Trigonal SrRuCuZn from first principles

This crystal was built from SrNiCuZn (R3m) by replacing Ni by Pd, then replacing Pd by Ru.

r2SCAN: meta-GGA DFT (our DFT code), gave the structure
HSE06: hybrid DFT (our DFT code), relaxed for itself
PBEsol: plane-wave DFT (our DFT code), relaxed for itself
PET-OMat-S: machine-learned potential, relaxed for itself

Computing times, on virtual CPUs of a shared AMD EPYC server
Method | k-points | One run
r2SCAN (our DFT code) | 10×10×10 | 68 s on 1 CPU
PBEsol (our DFT code) | 10×10×10 | 46 s on 1 CPU
r2SCAN (our DFT code, second run) | 10×10×10 | 42 s on 1 CPU
HSE06 (our DFT code) | 8×8×8 | 74 s on 4 CPUs
RPA@PBEsol (VASP) | n/a | not given
PET-OMat-S | n/a | under 1 s on 1 CPU
PBEsol+DMFT (w2dynamics) | 12×12×12 | not given
One run is the wall time to compute the 4-atom cell from scratch, at fixed geometry with those k-points, plus any analysis of its bands, orbitals and charges, which differs between methods. The RPA's time for a cell covers about twenty starts of its program, on the primitive cell and several k-meshes, which count as one run. DMFT's k-points and times are for primitive cells, which can have fewer atoms, and one run covers its bands and all the iterations of its loop.

The Fermi velocity is from interpolated bands, which at times puts it 10 to 20% too low. HSE06 tends to make a metal's bands too wide and its moments too large, so a GGA is often nearer to measurement. The density of states is a broadened average over interpolated bands, and can be 20% or more from the value at the Fermi level itself.

Property | Method and value
Formation energy (eV/atom) | r2SCAN gives 0.025, HSE06 gives 0.070, PBEsol gives 0.092, PET-OMat-S gives 0.059
Volume per atom (Å³) | r2SCAN gives 21.16, HSE06 gives 21.35, PBEsol gives 20.66, PET-OMat-S gives 21.42
Bulk modulus (GPa) | r2SCAN gives 69, HSE06 gives 63, PBEsol gives 69, PET-OMat-S gives 56
Density of states at E_F (states/eV per atom) | r2SCAN gives 0.49, HSE06 gives 0.39, PBEsol gives 0.54
Shear modulus (GPa) | r2SCAN gives 29, HSE06 gives 25, PBEsol gives 30, PET-OMat-S gives 24
Highest phonon at Γ (cm⁻¹) | HSE06 gives 236, PBEsol gives 258, PET-OMat-S gives 235
Mean Fermi velocity (10⁵ m/s) | r2SCAN gives 4.4, HSE06 gives 5.5, PBEsol gives 3.9

It has no band gap in r2SCAN, and the states at the Fermi level are mainly Ru d. It has none in HSE06 either. Dynamical mean-field theory (PBEsol+DMFT in w2dynamics; U = 4.7 eV and J = 0.62 eV on Ru d) describes the paramagnet at 600 K. Such results depend on U and J. The paramagnet is a Fermi liquid. It has a mass enhancement of 1.2 and no large unscreened d moment.

At 0 K, PBEsol finds no imaginary vibration at the zone centre. In r2SCAN it is unstable against its elements. The RPA's numerical error is about 5 meV per atom in a crystal with a clear gap and 15 in one without (40 in a magnetic metal), or at times three times that, so it doesn't resolve smaller differences. In RPA@PBEsol (VASP), at the r2SCAN geometry and so with some strain energy, this crystal's formation energy from the elements is 0.084 eV/atom.

data_SrRuCuZn
_symmetry_space_group_name_H-M 'R3m'
_symmetry_Int_Tables_number 160
_cell_length_a 4.304
_cell_length_b 4.304
_cell_length_c 15.823
_cell_angle_alpha 90
_cell_angle_beta 90
_cell_angle_gamma 120
loop_
_atom_site_label
_atom_site_fract_x
_atom_site_fract_y
_atom_site_fract_z
Ru1 0 0 0.1847
Cu1 0 0 0.8152
Zn1 0 0 0.5031
Sr1 0 0 0.9996